Relaxed structures: WSnS4

Biaxial strain was applied to WSnS4 in the (0001) plane. Positive strain is tensile. The atoms and the rest of the lattice relaxed, so that the only stress is the imposed one.

WSnS4 (P-6m2), -2.4% biaxial strain in the (0001) plane, relaxed in PBE+D3(BJ) (VASP):
{"group": "P-6m2", "cell": {"a": 3.281, "c": 12.065}, "sites": [["S", "2g", 0, 0, 0.127], ["S", "2i", "2/3", "1/3", 0.3624], ["Sn", "1b", 0, 0, 0.5], ["W", "1e", "2/3", "1/3", 0]]}

WSnS4 (P-6m2), -1.2% biaxial strain in the (0001) plane, relaxed in PBE+D3(BJ) (VASP):
{"group": "P-6m2", "cell": {"a": 3.321, "c": 12.021}, "sites": [["S", "2g", 0, 0, 0.1264], ["S", "2i", "2/3", "1/3", 0.3626], ["Sn", "1b", 0, 0, 0.5], ["W", "1e", "2/3", "1/3", 0]]}

WSnS4 (P-6m2), +1.2% biaxial strain in the (0001) plane, relaxed in PBE+D3(BJ) (VASP):
{"group": "P-6m2", "cell": {"a": 3.402, "c": 11.923}, "sites": [["S", "2g", 0, 0, 0.1254], ["S", "2i", "2/3", "1/3", 0.3627], ["Sn", "1b", 0, 0, 0.5], ["W", "1e", "2/3", "1/3", 0]]}

WSnS4 (P-6m2), +2.4% biaxial strain in the (0001) plane, relaxed in PBE+D3(BJ) (VASP):
{"group": "P-6m2", "cell": {"a": 3.442, "c": 11.87}, "sites": [["S", "2g", 0, 0, 0.125], ["S", "2i", "2/3", "1/3", 0.3626], ["Sn", "1b", 0, 0, 0.5], ["W", "1e", "2/3", "1/3", 0]]}

WSnS4 (P-6m2), +2.4% biaxial strain in the (0001) plane, other dimensions held, relaxed in PBE+D3(BJ) (VASP):
{"group": "P-6m2", "cell": {"a": 3.442, "c": 11.973}, "sites": [["S", "2g", 0, 0, 0.124], ["S", "2i", "2/3", "1/3", 0.3637], ["Sn", "1b", 0, 0, 0.5], ["W", "1e", "2/3", "1/3", 0]]}
